Relaxed structures: AgCuAl

Films of AgCuAl with (010) faces were cut to different thicknesses. Each has the bulk's composition, and bare surfaces. Indices refer to the conventional cell of the ordered crystal (Imm2). On the tetragonal axes of the simpler crystal in which Al and Cu aren't told apart, (010) is of the type {100}. The in-plane lattice was held at the bulk's, and all atoms relaxed.

The (010) surface of AgCuAl (Imm2), 4.8 Å film, relaxed in PBEsol (VASP):
9
Lattice="8.69 0 0 0 3.0775 0 0 0 16.1707" pbc="T T F"
Ag 7.202 1.539 6.436
Al 4.5 1.539 6.513
Cu 1.326 1.539 6.76
Ag 2.991 0 8.085
Cu 5.794 0 8.085
Al 8.609 0 8.085
Cu 1.326 1.539 9.41
Al 4.5 1.539 9.658
Ag 7.202 1.539 9.735

The (010) surface of AgCuAl (Imm2), 6.3 Å film, relaxed in PBEsol (VASP):
12
Lattice="8.69 0 0 0 3.0775 0 0 0 17.756" pbc="T T F"
Al 4.545 1.539 6.549
Ag 7.212 1.539 6.509
Cu 1.253 1.539 6.647
Ag 2.929 0 7.927
Al 0.01 0 8.097
Cu 5.777 0 8.174
Cu 1.432 1.539 9.582
Al 4.355 1.539 9.659
Ag 7.274 1.539 9.829
Cu 5.598 0 11.109
Al 0.2 0 11.207
Ag 2.867 0 11.247

The (010) surface of AgCuAl (Imm2), 7.9 Å film, relaxed in PBEsol (VASP):
15
Lattice="8.69 0 0 0 3.0775 0 0 0 19.3413" pbc="T T F"
Ag 7.233 1.539 6.458
Cu 1.423 1.539 6.625
Al 4.377 1.539 6.6
Al 0.051 0 7.995
Cu 5.749 0 8.02
Ag 2.893 0 8.165
Cu 1.251 1.539 9.671
Al 4.541 1.539 9.671
Ag 7.242 1.539 9.671
Ag 2.893 0 11.177
Al 0.051 0 11.347
Cu 5.749 0 11.321
Cu 1.423 1.539 12.716
Al 4.377 1.539 12.741
Ag 7.233 1.539 12.883
